Relaxed structures: GaS

In a sheet of GaS, one S atom in 18 was replaced by Sb or Te. All runs used one cell of 36 atoms, in which the atoms and the in-plane lattice relaxed.

Sb substituting for S in a sheet of GaS, 1 in 18, spin-polarized, relaxed in PBE (GPAW):
36
Lattice="11.0769 0 0 -5.5385 9.5929 0 0 0 17.6537" pbc="T T F"
S 1.846 7.461 6.436
S 5.531 1.068 6.501
S 9.239 1.068 6.501
S 0.002 4.256 6.501
S 3.691 4.256 6.501
S 7.385 4.264 6.492
S -1.852 7.467 6.501
S 5.544 7.467 6.501
S 1.846 1.066 6.633
Ga 0.014 6.403 7.54
Ga 3.678 6.403 7.54
Ga 1.846 9.576 7.54
Ga 1.846 3.236 7.622
Ga 5.542 3.2 7.574
Ga 9.227 3.2 7.574
Ga 7.385 6.391 7.574
Ga -1.813 9.574 7.622
Ga 5.505 9.574 7.622
Ga 0.011 6.401 10.009
Ga 3.682 6.401 10.009
Ga 1.846 9.581 10.009
Ga 5.542 3.2 10.052
Ga 9.227 3.2 10.052
Ga 1.846 3.283 10.14
Ga 7.385 6.391 10.052
Ga -1.772 9.55 10.14
Ga 5.464 9.55 10.14
S 5.617 1.068 11.117
S 9.152 1.068 11.117
S -0.041 4.331 11.117
S 3.733 4.331 11.117
S 7.385 4.264 11.118
S -1.809 7.392 11.117
S 5.501 7.392 11.117
S 1.846 7.461 11.095
Sb 1.846 1.066 11.473

Te substituting for S in a sheet of GaS, 1 in 18, relaxed in PBE (GPAW):
36
Lattice="11.0116 0 0 -5.5058 9.5363 0 0 0 17.6537" pbc="T T F"
S 1.835 1.06 6.542
S 5.497 1.059 6.493
S 9.185 1.059 6.493
S 0.005 4.231 6.493
S 3.666 4.231 6.493
S 7.341 4.238 6.491
S -1.839 7.425 6.493
S 1.835 7.417 6.459
S 5.509 7.425 6.493
Ga -1.835 3.178 7.572
Ga 1.835 3.188 7.603
Ga 5.505 3.178 7.572
Ga -3.671 6.358 7.572
Ga 0.006 6.361 7.553
Ga 3.665 6.361 7.553
Ga -1.827 9.531 7.603
Ga 1.835 9.53 7.553
Ga 5.497 9.531 7.603
Ga 0.005 6.36 10.028
Ga 3.666 6.36 10.028
Ga 1.835 9.531 10.028
Ga 1.835 3.246 10.086
Ga 5.508 3.18 10.05
Ga 9.174 3.18 10.05
Ga 7.341 6.355 10.05
Ga -1.777 9.503 10.086
Ga 5.448 9.503 10.086
S 5.551 1.061 11.135
S 9.131 1.061 11.135
S 7.341 4.238 11.132
S -0.024 4.277 11.135
S 3.694 4.277 11.135
S -1.813 7.377 11.135
S 1.835 7.417 11.118
S 5.484 7.377 11.135
Te 1.835 1.06 11.576
